Crystal record: Sr7Ca3 (C2/m)

The starting structure is a calculated one from the Alexandria database (agm003291288).

We optimised the atoms and lattice with plane-wave r2SCAN in our DFT code, keeping the symmetry. For comparison we relaxed it with PBEsol (our DFT code), the machine-learned potential PET-OMAD-S and the hybrid HSE06 (our DFT code).

Computing times, on virtual CPUs of a shared AMD EPYC server
Method | k-points | One run
r2SCAN (our DFT code) | 6×6×4 | 82 s on 2 CPUs
r2SCAN (VASP) | 6×6×4 | not given
PBEsol (our DFT code) | 6×6×4 | 79 s on 1 CPU
r2SCAN-L (VASP) | 6×6×4 | not given
r2SCAN+SOC (our DFT code) | 6×6×4 | 92 s on 4 CPUs
HSE06 (our DFT code) | 6×6×4 | 67 s on 12 CPUs
PET-OMAD-S | n/a | under 1 s on 1 CPU
One run is the wall time to compute the 10-atom cell from scratch, at fixed geometry with those k-points, plus any analysis of its bands, orbitals and charges, which differs between methods.

HSE06 tends to make a metal's bands too wide and its moments too large, so a GGA is often nearer to measurement. The density of states is a broadened average over interpolated bands, and can be 20% or more from the value at the Fermi level itself.

Formation energy (eV/atom): r2SCAN gives 0.013, PBEsol gives 0.011, PET-OMAD-S gives 0.011, HSE06 gives 0.013
Bulk modulus (GPa): PBEsol gives 14, PET-OMAD-S gives 13, HSE06 gives 13
Density of states within 0.4 eV of E_F (states/eV per atom): r2SCAN gives 1.17, PBEsol gives 1.34, HSE06 gives 0.98
Shear modulus (GPa): PBEsol gives 6, PET-OMAD-S gives 7, HSE06 gives 6

At 0 K, PBEsol finds no imaginary vibration at the zone centre.

Monoclinic, C2/m (No. 12), with a = 21.436 Å, b = 5.899 Å, c = 8.437 Å, β = 101.1°
Ca 2c (0, 0, 1/2), 4i (0.2023, 0, 0.098)
Sr 2a (0, 0, 0), 4i (0.2004, 0, 0.604), 4i (0.3981, 0, 0.198), 4i (0.5997, 0, 0.300)